Relaxed structures: Sn3SSe5

Biaxial strain was applied to Sn3SSe5 in the (0001) plane. Positive strain is tensile. The atoms and the rest of the lattice relaxed, so that the only stress is the imposed one.

Sn3SSe5 (R3), -1.5% biaxial strain in the (0001) plane, relaxed in PBE+D3(BJ) (VASP):
{"group": "R3", "cell": {"a": 6.503, "c": 18.22}, "sites": [["S", "3a", 0, 0, 0.4146], ["Se", "3a", 0, 0, 0.0899], ["Se", "3a", 0, 0, 0.7566], ["Se", "9b", 0.001, 0.6656, 0.2454], ["Sn", "9b", 0.0039, 0.3371, 0.0009]]}

Sn3SSe5 (R3), -0.75% biaxial strain in the (0001) plane, relaxed in PBE+D3(BJ) (VASP):
{"group": "R3", "cell": {"a": 6.552, "c": 18.084}, "sites": [["S", "3a", 0, 0, 0.5852], ["Se", "3a", 0, 0, 0.2432], ["Se", "3a", 0, 0, 0.91], ["Se", "9b", 0.0022, 0.6677, 0.0881], ["Sn", "9b", 0.0001, 0.3294, 0.6657]]}

Sn3SSe5 (R3), +0.75% biaxial strain in the (0001) plane, relaxed in PBE+D3(BJ) (VASP):
{"group": "R3", "cell": {"a": 6.651, "c": 17.788}, "sites": [["S", "3a", 0, 0, 0.4151], ["Se", "3a", 0, 0, 0.0904], ["Se", "3a", 0, 0, 0.7573], ["Se", "9b", 0.001, 0.669, 0.5782], ["Sn", "9b", 0.0045, 0.3376, 0.0009]]}

Sn3SSe5 (R3), +1.5% biaxial strain in the (0001) plane, relaxed in PBE+D3(BJ) (VASP):
{"group": "R3", "cell": {"a": 6.701, "c": 17.62}, "sites": [["S", "3a", 0, 0, 0.5847], ["Se", "3a", 0, 0, 0.2424], ["Se", "3a", 0, 0, 0.9093], ["Se", "9b", 0.0023, 0.6677, 0.0888], ["Sn", "9b", 0.0002, 0.3289, 0.6657]]}

Sn3SSe5 (R3), +1.5% biaxial strain in the (0001) plane, other dimensions held, relaxed in PBE+D3(BJ) (VASP):
{"group": "R3", "cell": {"a": 6.701, "c": 17.942}, "sites": [["S", "3a", 0, 0, 0.5861], ["Se", "3a", 0, 0, 0.2439], ["Se", "3a", 0, 0, 0.9107], ["Se", "9b", 0.0021, 0.6677, 0.0874], ["Sn", "9b", 0.0001, 0.3289, 0.6657]]}
